Relaxed structures: TiWAs2

Biaxial strain was applied to TiWAs2 in the (010) plane. Positive strain is tensile. Indices refer to the conventional cell of the ordered crystal (Imm2). On the tetragonal axes of the simpler crystal in which Ti and W aren't told apart, (010) is of the type {100}. The atoms and the rest of the lattice relaxed, so that the only stress is the imposed one.

TiWAs2 (Imm2), -1% biaxial strain in the (010) plane, relaxed in PBEsol (VASP):
{"group": "Imm2", "cell": {"a": 3.296, "b": 3.426, "c": 11.281}, "sites": [["As", "2a", 0, 0, 0.0853], ["As", "2b", 0, 0.5, 0.8293], ["Ti", "2b", 0, 0.5, 0.2524], ["W", "2a", 0, 0, 0.4983]]}

TiWAs2 (Imm2), -0.5% biaxial strain in the (010) plane, relaxed in PBEsol (VASP):
{"group": "Imm2", "cell": {"a": 3.312, "b": 3.407, "c": 11.338}, "sites": [["As", "2a", 0, 0, 0.8298], ["As", "2b", 0, 0.5, 0.0852], ["Ti", "2a", 0, 0, 0.2526], ["W", "2b", 0, 0.5, 0.4977]]}

TiWAs2 (Imm2), +0.5% biaxial strain in the (010) plane, relaxed in PBEsol (VASP):
{"group": "Imm2", "cell": {"a": 3.346, "b": 3.372, "c": 11.452}, "sites": [["As", "2a", 0, 0, 0.085], ["As", "2b", 0, 0.5, 0.8307], ["Ti", "2b", 0, 0.5, 0.2528], ["W", "2a", 0, 0, 0.4968]]}

TiWAs2 (Imm2), +1% biaxial strain in the (010) plane, relaxed in PBEsol (VASP):
{"group": "Imm2", "cell": {"a": 3.358, "b": 3.362, "c": 11.509}, "sites": [["As", "2a", 0, 0, 0.6689], ["As", "2b", 0, 0.5, 0.9152], ["Ti", "2a", 0, 0, 0.247], ["W", "2b", 0, 0.5, 0.5037]]}

TiWAs2 (Imm2), +1% biaxial strain in the (010) plane, other dimensions held, relaxed in PBEsol (VASP):
{"group": "Imm2", "cell": {"a": 3.362, "b": 3.39, "c": 11.509}, "sites": [["As", "2a", 0, 0, 0.831], ["As", "2b", 0, 0.5, 0.0847], ["Ti", "2a", 0, 0, 0.2528], ["W", "2b", 0, 0.5, 0.4967]]}
